Monoclinic Ca4Bi4O8IBrCl2 from first principles

This crystal was built from CaBiO2I (Cmcm) by replacing 75% of the I by Br in an ordered pattern, then replacing 66.7% of the Br by Cl in an ordered pattern.

Structure relaxed by HSE06 in the program VASP. Relaxed separately: r2SCAN (VASP) and the machine-learned potential MACE-MPA-0.

Computing times, on virtual CPUs of a shared Intel Xeon server
Method | k-points | One run
HSE06 (VASP) | 2×2×2 | 9.8 min on 16 CPUs
r2SCAN (VASP) | 4×3×3 | 4.4 min on 8 CPUs
MACE-MPA-0 | n/a | under 1 s on 1 CPU
One run is the wall time to compute the 20-atom cell from scratch, at fixed geometry with those k-points, plus any analysis of its bands, orbitals and charges, which differs between methods. Semilocal runs correct the energies, forces and stresses of HSE06 (VASP) for a coarse k-mesh, and a single run's time leaves them out.

Spin-orbit coupling is left out of the properties listed below, though the crystal holds Bi and I. The formation energy's elemental references include the Br2 molecule and the I2 molecule. The HSE06 k-mesh is coarse, which can put its gap about 0.1 eV off.

Monoclinic, Cm (No. 8), with a = 11.366 Å, b = 11.160 Å, c = 6.762 Å, β = 109.6°
O 4b (0.4938, 0.3755, 0.995), 4b (0.4917, 0.1267, 0.993), 4b (0.2591, 0.3749, 0.002), 4b (0.2592, 0.1246, 0.012)
Ca 4b (0.0962, 0.2471, 0.825), 2a (0.1590, 0, 0.184), 2a (0.6569, 0, 0.165)
Cl 4b (0.2265, 0.2428, 0.481)
I 2a (0.5134, 0, 0.513)
Br 2a (0.0135, 0, 0.517)
Bi 4b (0.4113, 0.2511, 0.166), 2a (0.3387, 0, 0.839), 2a (0.8431, 0, 0.834)

Property | HSE06 | r2SCAN | MACE-MPA-0
Band gap (eV) | 4.31 | 3.66 | n/a
Formation energy (eV/atom) | −1.997 | −2.162 | −2.096
Volume per atom (Å³) | 20.19 | 20.02 | 21.11
Harmonic-mean electron mass (m_e) | n/a | 0.714 | n/a
Harmonic-mean hole mass (m_e) | n/a | 1.82 | n/a

In HSE06 the gap is indirect; the valence edge is mainly O p and Bi s.

At 0 K, MACE-MPA-0 finds almost no stiffness against one strain.